Relaxed structures: LaRu2Sb2

In LaRu2Sb2, every La atom was replaced by Ca, Y or Ba. Each began in the structure of LaRu2Sb2, and the atoms and the lattice relaxed within its symmetry.

LaRu2Sb2 (I4/mmm), relaxed in MS-PBEl (VASP):
{"group": "I4/mmm", "cell": {"a": 4.433, "c": 11.099}, "sites": [["La", "2a", 0, 0, 0], ["Ru", "4d", 0, 0.5, 0.25], ["Sb", "4e", 0, 0, 0.3673]]}

LaRu2Sb2 (I4/mmm), relaxed in revTPSS (VASP):
{"group": "I4/mmm", "cell": {"a": 4.404, "c": 11.063}, "sites": [["La", "2a", 0, 0, 0], ["Ru", "4d", 0, 0.5, 0.25], ["Sb", "4e", 0, 0, 0.3685]]}

LaRu2Sb2 (I4/mmm), relaxed in HSE06 (our DFT code):
{"group": "I4/mmm", "cell": {"a": 4.427, "c": 11.025}, "sites": [["La", "2a", 0, 0, 0], ["Ru", "4d", 0, 0.5, 0.25], ["Sb", "4e", 0, 0, 0.3666]]}

LaRu2Sb2 (I4/mmm), relaxed in HSEsol (our DFT code):
{"group": "I4/mmm", "cell": {"a": 4.392, "c": 10.942}, "sites": [["La", "2a", 0, 0, 0], ["Ru", "4d", 0, 0.5, 0.25], ["Sb", "4e", 0, 0, 0.3671]]}

LaRu2Sb2 (I4/mmm), relaxed in WC (SIESTA):
{"group": "I4/mmm", "cell": {"a": 4.451, "c": 11.072}, "sites": [["La", "2a", 0, 0, 0], ["Ru", "4d", 0, 0.5, 0.25], ["Sb", "4e", 0, 0, 0.369]]}

CaRu2Sb2 (I4/mmm), relaxed in PBEsol (our DFT code):
{"group": "I4/mmm", "cell": {"a": 4.394, "c": 11.018}, "sites": [["Ca", "2a", 0, 0, 0], ["Ru", "4d", 0, 0.5, 0.25], ["Sb", "4e", 0, 0, 0.3679]]}

CaRu2Sb2 (I4/mmm), relaxed in MS-PBEl (VASP):
{"group": "I4/mmm", "cell": {"a": 4.431, "c": 11.076}, "sites": [["Ca", "2a", 0, 0, 0], ["Ru", "4d", 0, 0.5, 0.25], ["Sb", "4e", 0, 0, 0.3662]]}

CaRu2Sb2 (I4/mmm), relaxed in revTPSS (VASP):
{"group": "I4/mmm", "cell": {"a": 4.392, "c": 11.049}, "sites": [["Ca", "2a", 0, 0, 0], ["Ru", "4d", 0, 0.5, 0.25], ["Sb", "4e", 0, 0, 0.3679]]}

CaRu2Sb2 (I4/mmm), relaxed in HSE06 (our DFT code):
{"group": "I4/mmm", "cell": {"a": 4.416, "c": 10.957}, "sites": [["Ca", "2a", 0, 0, 0], ["Ru", "4d", 0, 0.5, 0.25], ["Sb", "4e", 0, 0, 0.3662]]}

CaRu2Sb2 (I4/mmm), relaxed in HSEsol (our DFT code):
{"group": "I4/mmm", "cell": {"a": 4.38, "c": 10.875}, "sites": [["Ca", "2a", 0, 0, 0], ["Ru", "4d", 0, 0.5, 0.25], ["Sb", "4e", 0, 0, 0.3666]]}

CaRu2Sb2 (I4/mmm), relaxed in WC (SIESTA):
{"group": "I4/mmm", "cell": {"a": 4.437, "c": 11.052}, "sites": [["Ca", "2a", 0, 0, 0], ["Ru", "4d", 0, 0.5, 0.25], ["Sb", "4e", 0, 0, 0.3687]]}

YRu2Sb2 (I4/mmm), unstable to distortion according to a learned potential, relaxed in PBEsol (our DFT code):
{"group": "I4/mmm", "cell": {"a": 4.353, "c": 10.848}, "sites": [["Ru", "4d", 0, 0.5, 0.25], ["Sb", "4e", 0, 0, 0.3712], ["Y", "2a", 0, 0, 0]]}

YRu2Sb2 (I4/mmm), unstable to distortion according to a learned potential, relaxed in MS-PBEl (VASP):
{"group": "I4/mmm", "cell": {"a": 4.387, "c": 10.866}, "sites": [["Ru", "4d", 0, 0.5, 0.25], ["Sb", "4e", 0, 0, 0.37], ["Y", "2a", 0, 0, 0]]}

YRu2Sb2 (I4/mmm), unstable to distortion according to a learned potential, relaxed in revTPSS (VASP):
{"group": "I4/mmm", "cell": {"a": 4.351, "c": 10.872}, "sites": [["Ru", "4d", 0, 0.5, 0.25], ["Sb", "4e", 0, 0, 0.3711], ["Y", "2a", 0, 0, 0]]}

YRu2Sb2 (I4/mmm), unstable to distortion according to a learned potential, relaxed in HSE06 (our DFT code):
{"group": "I4/mmm", "cell": {"a": 4.376, "c": 10.778}, "sites": [["Ru", "4d", 0, 0.5, 0.25], ["Sb", "4e", 0, 0, 0.3698], ["Y", "2a", 0, 0, 0]]}

YRu2Sb2 (I4/mmm), unstable to distortion according to a learned potential, relaxed in HSEsol (our DFT code):
{"group": "I4/mmm", "cell": {"a": 4.342, "c": 10.707}, "sites": [["Ru", "4d", 0, 0.5, 0.25], ["Sb", "4e", 0, 0, 0.3701], ["Y", "2a", 0, 0, 0]]}

BaRu2Sb2 (I4/mmm), relaxed in MS-PBEl (VASP):
{"group": "I4/mmm", "cell": {"a": 4.482, "c": 12.013}, "sites": [["Ba", "2a", 0, 0, 0], ["Ru", "4d", 0, 0.5, 0.25], ["Sb", "4e", 0, 0, 0.3565]]}

BaRu2Sb2 (I4/mmm), relaxed in revTPSS (VASP):
{"group": "I4/mmm", "cell": {"a": 4.46, "c": 11.813}, "sites": [["Ba", "2a", 0, 0, 0], ["Ru", "4d", 0, 0.5, 0.25], ["Sb", "4e", 0, 0, 0.3591]]}

BaRu2Sb2 (I4/mmm), relaxed in HSE06 (our DFT code):
{"group": "I4/mmm", "cell": {"a": 4.475, "c": 11.925}, "sites": [["Ba", "2a", 0, 0, 0], ["Ru", "4d", 0, 0.5, 0.25], ["Sb", "4e", 0, 0, 0.3554]]}

BaRu2Sb2 (I4/mmm), relaxed in HSEsol (our DFT code):
{"group": "I4/mmm", "cell": {"a": 4.44, "c": 11.735}, "sites": [["Ba", "2a", 0, 0, 0], ["Ru", "4d", 0, 0.5, 0.25], ["Sb", "4e", 0, 0, 0.3567]]}

CaRu2Sb2 (I4/mmm), held on the lattice of LaRu2Sb2, relaxed in r2SCAN (our DFT code):
{"group": "I4/mmm", "cell": {"a": 4.446, "c": 11.137}, "sites": [["Ca", "2a", 0, 0, 0], ["Ru", "4d", 0, 0.5, 0.25], ["Sb", "4e", 0, 0, 0.366]]}

CaRu2Sb2 (I4/mmm), held on the lattice of LaRu2Sb2, relaxed in PBEsol (our DFT code):
{"group": "I4/mmm", "cell": {"a": 4.404, "c": 11.056}, "sites": [["Ca", "2a", 0, 0, 0], ["Ru", "4d", 0, 0.5, 0.25], ["Sb", "4e", 0, 0, 0.3675]]}

CaRu2Sb2 (I4/mmm), held on the lattice of LaRu2Sb2, relaxed in MS-PBEl (VASP):
{"group": "I4/mmm", "cell": {"a": 4.433, "c": 11.098}, "sites": [["Ca", "2a", 0, 0, 0], ["Ru", "4d", 0, 0.5, 0.25], ["Sb", "4e", 0, 0, 0.3661]]}

CaRu2Sb2 (I4/mmm), held on the lattice of LaRu2Sb2, relaxed in revTPSS (VASP):
{"group": "I4/mmm", "cell": {"a": 4.404, "c": 11.063}, "sites": [["Ca", "2a", 0, 0, 0], ["Ru", "4d", 0, 0.5, 0.25], ["Sb", "4e", 0, 0, 0.3675]]}

CaRu2Sb2 (I4/mmm), held on the lattice of LaRu2Sb2, relaxed in HSE06 (our DFT code):
{"group": "I4/mmm", "cell": {"a": 4.427, "c": 11.025}, "sites": [["Ca", "2a", 0, 0, 0], ["Ru", "4d", 0, 0.5, 0.25], ["Sb", "4e", 0, 0, 0.3656]]}

CaRu2Sb2 (I4/mmm), held on the lattice of LaRu2Sb2, relaxed in HSEsol (our DFT code):
{"group": "I4/mmm", "cell": {"a": 4.392, "c": 10.942}, "sites": [["Ca", "2a", 0, 0, 0], ["Ru", "4d", 0, 0.5, 0.25], ["Sb", "4e", 0, 0, 0.3661]]}
